Computed properties of Ti4BO (P2/m)

Ti4BO was modelled from Zr4CO (P2/m) by replacing Zr by Ti, then replacing C by B.

How was it computed?
Structure relaxed by PBEsol in a DFT program. Relaxed separately: the hybrid HSE06, the machine-learned potential MACE-MPA-0 and r2SCAN.

Computing times, on virtual CPUs of a shared AMD EPYC server
Method | k-points | One run
PBEsol | 7×12×7 | 45 s on 1 CPU
r2SCAN | 7×12×7 | 51 s on 1 CPU
HSE06 | 6×10×6 | 1.7 min on 2 CPUs
MACE-MPA-0 | n/a | under 1 s on 1 CPU
PBEsol+DMFT (w2dynamics) | 12×8×6 | not given
One run is the wall time to compute the 6-atom cell from scratch, at fixed geometry with those k-points, plus any analysis of its bands, orbitals and charges, which differs between methods. DMFT's k-points and times are for primitive cells, which can have fewer atoms, and one run covers its bands and all the iterations of its loop.

HSE06 tends to make a metal's bands too wide and its moments too large, so a GGA is often nearer to measurement. The density of states is a broadened average over interpolated bands, and can be 20% or more from the value at the Fermi level itself.

Where are the atoms?
data_Ti4BO
_symmetry_space_group_name_H-M 'P2/m'
_symmetry_Int_Tables_number 10
_cell_length_a 4.817
_cell_length_b 2.999
_cell_length_c 5.314
_cell_angle_alpha 90
_cell_angle_beta 93.22
_cell_angle_gamma 90
loop_
_atom_site_label
_atom_site_fract_x
_atom_site_fract_y
_atom_site_fract_z
B1 0 0 0
O1 0 0.5 0.5
Ti1 0.2481 0 0.3499
Ti2 0.7429 0.5 0.1648

What does the calculation predict?
Formation energy (eV/atom): PBEsol gives −1.112, HSE06 gives −1.131, MACE-MPA-0 gives −1.091, r2SCAN gives −1.165
Volume per atom (Å³): PBEsol gives 12.77, HSE06 gives 12.90, MACE-MPA-0 gives 13.08, r2SCAN gives 13.08
Bulk modulus (GPa): HSE06 gives 158, MACE-MPA-0 gives 129
Density of states at E_F (states/eV per atom): PBEsol gives 0.85, HSE06 gives 0.50, r2SCAN gives 0.77
Shear modulus (GPa): HSE06 gives 69, MACE-MPA-0 gives 52
Debye temperature from elasticity (K): HSE06 gives 547, MACE-MPA-0 gives 474
Highest phonon at Γ (cm⁻¹): PBEsol gives 679, HSE06 gives 697, MACE-MPA-0 gives 489, r2SCAN gives 675

It has no band gap in PBEsol, and the states at the Fermi level are mainly Ti d. It has none in HSE06 either. Dynamical mean-field theory (PBEsol+DMFT in w2dynamics; U = 4.6 eV and J = 0.57 eV on Ti d; a static U of 8 eV on O p) describes the paramagnet at 600 K. Such results depend on U and J, and some true Mott insulators stay metals. The paramagnet is a Fermi liquid. It has a mass enhancement of 1.2 and no large unscreened d moment.

What is known of its stability?
At 0 K, PBEsol finds almost no stiffness against one strain, though HSE06 finds no imaginary vibration at the zone centre.